Relaxed structures: K2CaSnO4

In K2CaSnO4, one O atom in 16 (next to 1 Ca and 2 Sn) was replaced by F, S or Cl. All runs used one cell of 32 atoms, in which the atoms and the lattice relaxed.

K2CaSnO4 (P2/m), relaxed in r2SCAN+D3(BJ):
{"group": "P2/m", "cell": {"a": 5.81, "b": 3.318, "c": 6.392, "beta": 107.62}, "sites": [["Ca", "1f", 0, 0.5, 0.5], ["K", "1a", 0, 0, 0], ["K", "1e", 0.5, 0.5, 0], ["O", "2m", 0.2643, 0, 0.6831], ["O", "2n", 0.2925, 0.5, 0.3124], ["Sn", "1g", 0.5, 0, 0.5]]}

F substituting for O (next to 1 Ca and 2 Sn) in K2CaSnO4 (P2/m), 1 in 16, relaxed in r2SCAN (doubtful: the result may have an error that comes from the set-up or the analysis):
32
Lattice="3.9183 0 6.1607 -5.8588 6.8162 -0.0262 -5.8588 -6.8162 -0.0262" pbc="T T T"
K -8.805 -1.698 -0.017
K -2.947 -1.71 0.009
K -5.855 0.033 -0.012
K -8.82 1.704 -0.024
K -5.855 3.375 -0.012
F -5.05 -5.112 1.55
O -2.15 -3.391 1.939
O -4.715 -1.654 1.946
O -8.009 -0.017 1.913
O -4.742 1.704 1.916
O -4.715 5.062 1.946
O -2.152 0.004 1.959
O -2.152 3.404 1.959
Ca -6.799 -1.72 3.035
Ca -0.94 -1.688 3.061
Sn -3.9 0.048 3.061
Ca -6.842 1.704 3.05
Ca -0.978 1.704 3.057
Sn -3.9 3.36 3.061
Sn -3.82 -3.247 3.156
Sn -3.82 6.655 3.156
O -3.089 -5.112 4.137
O -5.629 -3.423 4.131
O -5.646 0.004 4.171
O 0.23 0.015 4.157
O -3.051 1.704 4.21
O -5.646 3.404 4.171
O -3.011 -1.639 4.255
O -3.011 5.047 4.255
K -1.951 -3.325 6.119
K 1.015 1.704 6.14
K -1.951 6.733 6.119

F substituting for O (next to 1 Ca and 2 Sn) in K2CaSnO4 (P2/m), 1 in 16, relaxed in PBEsol (doubtful: the result may have an error that comes from the set-up or the analysis):
32
Lattice="3.9043 0 6.1198 -5.8441 6.8122 -0.022 -5.8441 -6.8122 -0.022" pbc="T T T"
K -8.782 -1.698 -0.012
K -2.938 -1.708 0.01
K -5.843 0.029 -0.005
K -8.794 1.703 -0.022
K -5.843 3.377 -0.005
F -5.024 -5.109 1.555
O -2.138 -3.391 1.921
O -4.716 -1.661 1.921
O -7.982 -0.015 1.899
O -2.136 0.003 1.939
O -4.743 1.703 1.893
O -2.136 3.403 1.939
O -4.716 5.067 1.921
Ca -6.785 -1.719 3.021
Ca -0.941 -1.687 3.043
Sn -3.892 0.046 3.044
Ca -6.826 1.703 3.035
Ca -0.98 1.703 3.039
Sn -3.892 3.36 3.044
Sn -3.814 -3.249 3.137
Sn -3.814 6.655 3.137
O -3.076 -5.109 4.125
O -5.628 -3.423 4.114
O 0.216 0.017 4.136
O -2.998 -1.641 4.244
O -5.648 0.003 4.156
O -3.035 1.703 4.2
O -5.648 3.403 4.156
O -2.998 5.048 4.244
K -1.95 -3.332 6.082
K 1.004 1.703 6.1
K -1.95 6.738 6.082

F substituting for O (next to 1 Ca and 2 Sn) in K2CaSnO4 (P2/m), 1 in 16, relaxed in r2SCAN+D3(BJ) (doubtful: the result may have an error that comes from the set-up or the analysis):
32
Lattice="3.9001 0 6.1243 -5.8326 6.7818 -0.0254 -5.8326 -6.7818 -0.0254" pbc="T T T"
K -8.766 -1.691 -0.018
K -2.933 -1.7 0.007
K -5.827 0.033 -0.011
K -8.777 1.695 -0.024
K -5.827 3.358 -0.011
F -5.009 -5.086 1.558
O -2.138 -3.376 1.92
O -4.698 -1.648 1.926
O -7.971 -0.015 1.894
O -2.139 0.004 1.938
O -4.723 1.695 1.901
O -2.139 3.387 1.938
O -4.698 5.039 1.926
Ca -6.771 -1.71 3.016
Ca -0.938 -1.68 3.041
Sn -3.882 0.045 3.044
Ca -6.811 1.695 3.033
Ca -0.976 1.695 3.042
Sn -3.882 3.346 3.044
Sn -3.807 -3.238 3.135
Sn -3.807 6.629 3.135
O -3.071 -5.086 4.124
O -5.611 -3.407 4.117
O 0.222 0.016 4.142
O -2.999 -1.629 4.232
O -5.626 0.003 4.154
O -3.036 1.695 4.191
O -5.626 3.388 4.154
O -2.999 5.02 4.232
K -1.942 -3.31 6.083
K 1.007 1.695 6.106
K -1.942 6.701 6.083

S substituting for O (next to 1 Ca and 2 Sn) in K2CaSnO4 (P2/m), 1 in 16, relaxed in r2SCAN:
32
Lattice="3.8893 0 6.2091 -5.9088 6.7613 0.0334 -5.9088 -6.7613 0.0334" pbc="T T T"
K -2.969 -1.743 0.066
K -8.878 -1.638 0.099
K -5.832 0.006 0.071
K -2.843 1.69 0.066
K -5.832 3.374 0.071
S -4.942 -5.071 1.656
O -4.817 -1.642 2.012
O -4.841 1.69 1.988
O -4.817 5.023 2.012
O -2.196 -3.336 2.082
O -8.105 -0.045 2.116
O -2.262 0.004 2.064
O -2.262 3.377 2.064
Ca -6.899 -1.728 3.141
Ca -0.99 -1.653 3.108
Sn -3.998 0.019 3.141
Sn -3.998 3.362 3.141
Sn -3.944 -3.279 3.186
Ca -6.94 1.69 3.191
Ca -1.121 1.69 3.24
Sn -3.944 6.66 3.186
O -3.14 -5.071 4.259
O -5.684 -3.363 4.312
O -3.13 -1.63 4.304
O -5.713 -0.001 4.27
O 0.225 -0.018 4.279
O -3.138 1.69 4.287
O -5.713 3.381 4.27
O -3.13 5.01 4.304
K -2.071 -3.212 6.016
K -2.071 6.593 6.016
K -4.745 1.69 6.187

S substituting for O (next to 1 Ca and 2 Sn) in K2CaSnO4 (P2/m), 1 in 16, relaxed in PBEsol:
32
Lattice="3.8717 0 6.1669 -5.8932 6.7597 0.0402 -5.8932 -6.7597 0.0402" pbc="T T T"
K -2.953 -1.73 0.072
K -8.846 -1.65 0.112
K -5.819 0.004 0.077
K -2.833 1.69 0.072
K -5.819 3.376 0.077
S -4.942 -5.07 1.656
O -4.818 -1.644 1.99
O -4.842 1.69 1.97
O -4.818 5.024 1.99
O -2.186 -3.336 2.063
O -8.079 -0.044 2.103
O -2.252 0.006 2.054
O -2.252 3.374 2.054
Ca -6.885 -1.73 3.126
Ca -0.991 -1.65 3.086
Sn -3.995 0.018 3.13
Sn -3.995 3.362 3.13
Sn -3.94 -3.28 3.173
Ca -6.929 1.69 3.168
Ca -1.128 1.69 3.228
Sn -3.94 6.66 3.173
O -3.123 -5.07 4.252
O -5.688 -3.363 4.301
O -3.119 -1.631 4.297
O -5.718 -0.002 4.26
O 0.206 -0.017 4.261
O -3.131 1.69 4.287
O -5.718 3.382 4.26
O -3.119 5.011 4.297
K -2.037 -3.225 5.96
K -7.931 -0.155 6
K -4.761 1.69 6.153

S substituting for O (next to 1 Ca and 2 Sn) in K2CaSnO4 (P2/m), 1 in 16, relaxed in r2SCAN+D3(BJ):
32
Lattice="3.8792 0 6.1742 -5.8807 6.7305 0.0253 -5.8807 -6.7305 0.0253" pbc="T T T"
K -2.963 -1.744 0.056
K -8.844 -1.621 0.081
K -5.811 0.007 0.062
K -2.841 1.683 0.057
K -5.811 3.358 0.062
S -4.908 -5.048 1.63
O -4.79 -1.637 1.985
O -2.235 0.002 2.03
O -4.812 1.683 1.96
O -2.235 3.364 2.03
O -4.79 5.002 1.985
O -2.171 -3.324 2.055
O -8.052 -0.041 2.081
Ca -6.859 -1.717 3.117
Ca -0.979 -1.649 3.092
Sn -3.97 0.019 3.109
Sn -3.97 3.346 3.109
Sn -3.917 -3.267 3.159
Ca -6.898 1.683 3.173
Ca -1.104 1.683 3.217
Sn -3.917 6.633 3.159
O -3.119 -5.048 4.234
O -5.679 0 4.242
O -5.679 3.366 4.242
O -5.654 -3.349 4.284
O -3.106 -1.619 4.272
O 0.227 -0.017 4.259
O -3.112 1.683 4.251
O -3.106 4.984 4.272
K -2.093 -3.189 6.008
K -2.093 6.554 6.008
K -4.702 1.683 6.143

Cl substituting for O (next to 1 Ca and 2 Sn) in K2CaSnO4 (P2/m), 1 in 16, relaxed in r2SCAN (doubtful: the result may have an error that comes from the set-up or the analysis):
32
Lattice="3.9189 0 6.2337 -5.915 6.8679 0.009 -5.915 -6.8679 0.009" pbc="T T T"
K -2.85 1.717 0.031
K -8.893 -1.688 0.069
K -2.978 -1.746 0.06
K -5.855 0.039 0.065
K -5.855 3.395 0.065
Cl -5.04 -5.151 1.538
O -2.201 -3.387 2.039
O -4.787 -1.665 2.021
O -8.116 -0.046 2.048
O -2.233 0.015 2.047
O -4.83 1.717 1.984
O -2.233 3.419 2.047
O -4.787 5.099 2.021
Ca -6.883 -1.764 3.099
Ca -0.968 -1.67 3.09
Sn -3.987 0.049 3.132
Sn -3.987 3.385 3.132
Ca -6.957 1.717 3.154
Ca -1.126 1.717 3.24
Sn -3.877 -3.229 3.264
Sn -3.877 6.663 3.264
O -3.151 -5.151 4.213
O -5.699 -3.433 4.25
O 0.216 -0.001 4.241
O -3.083 -1.578 4.337
O -5.73 -0.001 4.251
O -3.134 1.717 4.285
O -5.73 3.435 4.251
O -3.083 5.011 4.337
K -2.003 -3.188 6.026
K -2.003 6.622 6.026
K -4.78 1.717 6.163

Cl substituting for O (next to 1 Ca and 2 Sn) in K2CaSnO4 (P2/m), 1 in 16, relaxed in PBEsol (doubtful: the result may have an error that comes from the set-up or the analysis):
32
Lattice="3.9027 0 6.1922 -5.9 6.8605 0.0149 -5.9 -6.8605 0.0149" pbc="T T T"
K -2.846 1.715 0.035
K -8.864 -1.694 0.08
K -2.964 -1.736 0.065
K -5.845 0.033 0.072
K -5.845 3.398 0.072
Cl -5.027 -5.145 1.549
O -2.19 -3.386 2.021
O -4.788 -1.668 1.997
O -8.09 -0.044 2.035
O -2.221 0.016 2.035
O -4.831 1.715 1.964
O -2.221 3.414 2.035
O -4.788 5.098 1.997
Ca -6.869 -1.765 3.085
Ca -0.969 -1.666 3.071
Sn -3.983 0.046 3.119
Ca -6.942 1.715 3.133
Sn -3.983 3.384 3.119
Sn -3.873 -3.23 3.246
Ca -1.132 1.715 3.225
Sn -3.873 6.66 3.246
O -3.133 -5.145 4.206
O -5.697 -3.432 4.235
O -5.734 -0.002 4.239
O 0.203 0.002 4.22
O -5.734 3.433 4.239
O -3.069 -1.584 4.329
O -3.124 1.715 4.283
O -3.069 5.014 4.329
K -1.983 -3.208 5.976
K -1.983 6.638 5.976
K -4.792 1.715 6.127

Cl substituting for O (next to 1 Ca and 2 Sn) in K2CaSnO4 (P2/m), 1 in 16, relaxed in r2SCAN+D3(BJ) (doubtful: the result may have an error that comes from the set-up or the analysis):
32
Lattice="3.9073 0 6.1967 -5.8866 6.8364 0.0021 -5.8866 -6.8364 0.0021" pbc="T T T"
K -2.973 -1.75 0.048
K -8.86 -1.668 0.05
K -2.848 1.709 0.023
K -5.828 0.041 0.055
K -5.828 3.378 0.055
Cl -4.998 -5.127 1.521
O -2.177 -3.376 2.013
O -4.761 -1.66 1.994
O -8.064 -0.042 2.015
O -2.207 0.013 2.012
O -4.801 1.709 1.956
O -2.207 3.406 2.012
O -4.761 5.078 1.994
Ca -6.845 -1.751 3.075
Ca -0.959 -1.667 3.073
Sn -3.96 0.047 3.1
Ca -6.914 1.709 3.135
Sn -3.96 3.371 3.1
Sn -3.851 -3.219 3.238
Ca -1.109 1.709 3.215
Sn -3.851 6.637 3.238
O -3.13 -5.127 4.19
O -5.671 -3.418 4.224
O -5.698 0 4.223
O 0.216 0 4.221
O -3.108 1.709 4.249
O -5.698 3.419 4.223
O -3.06 -1.565 4.306
O -3.06 4.983 4.306
K -2.028 -3.166 6.019
K -2.028 6.584 6.019
K -4.738 1.709 6.119
